Relaxed structures: PbCdSe2

In PbCdSe2, every Cd atom was replaced by Mg, Zn or Hg. Each began in the structure of PbCdSe2, and the atoms and the lattice relaxed within its symmetry.

PbZnSe2 (P3m1), held on the lattice of PbCdSe2, relaxed in PBEsol (Quantum ESPRESSO):
{"group": "P3m1", "cell": {"a": 4.327, "c": 8.086}, "sites": [["Pb", "1c", "2/3", "1/3", 0.9996], ["Se", "1a", 0, 0, 0.8224], ["Se", "1c", "2/3", "1/3", 0.4268], ["Zn", "1a", 0, 0, 0.5029]]}
